Relaxed structures: NaSi

The crystal structure of NaSi was changed from C2/c to CsCl type or rocksalt. The composition was held, and the atoms and the lattice relaxed within each structure's symmetry.

NaSi (C2/c), relaxed in PBE (GPAW):
{"group": "C2/c", "cell": {"a": 12.129, "b": 6.6, "c": 11.064, "beta": 118.83}, "sites": [["Na", "8f", 0.1303, 0.406, 0.4511], ["Na", "8f", 0.1494, 0.1602, 0.1414], ["Si", "8f", 0.0611, 0.2907, 0.6864], ["Si", "8f", 0.0987, 0.0362, 0.8577]]}

NaSi (C2/c), relaxed in vdW-DF-cx (SIESTA):
{"group": "C2/c", "cell": {"a": 11.98, "b": 6.424, "c": 11.017, "beta": 116.81}, "sites": [["Na", "8f", 0.1372, 0.4091, 0.9504], ["Na", "8f", 0.144, 0.1785, 0.6438], ["Si", "8f", 0.0673, 0.3092, 0.1883], ["Si", "8f", 0.096, 0.0489, 0.3588]]}

NaSi (Pm-3m), unstable to distortion according to a learned potential, relaxed in PBEsol (ABINIT):
{"group": "Pm-3m", "cell": {"a": 3.395}, "sites": [["Na", "1a", 0, 0, 0], ["Si", "1b", 0.5, 0.5, 0.5]]}

NaSi (Pm-3m), unstable to distortion according to a learned potential, relaxed in PBE (GPAW):
{"group": "Pm-3m", "cell": {"a": 3.446}, "sites": [["Na", "1a", 0, 0, 0], ["Si", "1b", 0.5, 0.5, 0.5]]}

NaSi (Pm-3m), unstable to distortion according to a learned potential, relaxed in vdW-DF-cx (SIESTA):
{"group": "Pm-3m", "cell": {"a": 3.453}, "sites": [["Na", "1a", 0, 0, 0], ["Si", "1b", 0.5, 0.5, 0.5]]}

NaSi (Fm-3m), unstable to distortion according to a learned potential, relaxed in PBEsol (ABINIT):
{"group": "Fm-3m", "cell": {"a": 5.787}, "sites": [["Na", "4a", 0, 0, 0], ["Si", "4b", 0, 0, 0.5]]}

NaSi (Fm-3m), unstable to distortion according to a learned potential, relaxed in PBE (GPAW):
{"group": "Fm-3m", "cell": {"a": 5.875}, "sites": [["Na", "4a", 0, 0, 0], ["Si", "4b", 0, 0, 0.5]]}

NaSi (Fm-3m), unstable to distortion according to a learned potential, relaxed in vdW-DF-cx (SIESTA):
{"group": "Fm-3m", "cell": {"a": 5.872}, "sites": [["Na", "4a", 0, 0, 0], ["Si", "4b", 0, 0, 0.5]]}
